Orthorhombic In2Al2AsSb3 from first principles

The starting structure is that of InSb (Fm-3m), with 1/4 of the Sb replaced by As and 1/2 of the In replaced by Al in one ordered arrangement.

Structure relaxed by r2SCAN in our DFT code. Relaxed separately: PBE (our DFT code) and the machine-learned potential PET-OMat-S.

Computing times, on virtual CPUs of a shared Intel Xeon (Granite Rapids) server
Method | k-points | One run
r2SCAN (our DFT code) | 10×10×10 | 4.4 min on 4 CPUs
r2SCAN (VASP) | 10×10×10 | not given
PBE (our DFT code) | 10×10×10 | 5.9 min on 2 CPUs
rSCAN (VASP) | 10×10×10 | not given
PET-OMat-S | n/a | under 1 s on 1 CPU
One run is the wall time to compute the 8-atom cell from scratch, at fixed geometry with those k-points, plus any analysis of its bands, orbitals and charges, which differs between methods.

A machine-learned potential finds that this structure, once disturbed, distorts and gains at least 69 meV per atom. The density of states is a broadened average over interpolated bands, and can be 20% or more from the value at the Fermi level itself. The k-mesh alone can make changes of about 3% in the density of states, so its trend here is hardly resolved.

The crystal is orthorhombic (Imm2). Its primitive cell in JSON:
{"lattice_angstrom": [[-2.8978, 2.8477, 6.0662], [2.8978, -2.8477, 6.0662], [2.8978, 2.8477, -6.0662]], "species": ["Al", "Al", "As", "In", "In", "Sb", "Sb", "Sb"], "fractional": [[0.5195, 0.5195, 0.0], [0.7498, 0.2498, 0.5], [0.7335, 0.7335, 0.0], [0.9584, 0.9584, 0.0], [0.2408, 0.7408, 0.5], [0.2861, 0.2861, 0.0], [0.5217, 0.0217, 0.5], [0.9902, 0.4902, 0.5]]}

Method | Formation energy (eV/atom) | Volume per atom (Å³) | Density of states at E_F (states/eV per atom)
r2SCAN | −0.021 | 25.03 | 0.44
PBE | 0.026 | 25.64 | 0.49
PET-OMat-S | 0.040 | 26.00 | n/a

It has no band gap in r2SCAN.

At 0 K, PET-OMat-S finds it unstable, with imaginary vibration at the zone centre (down to 112i cm⁻¹).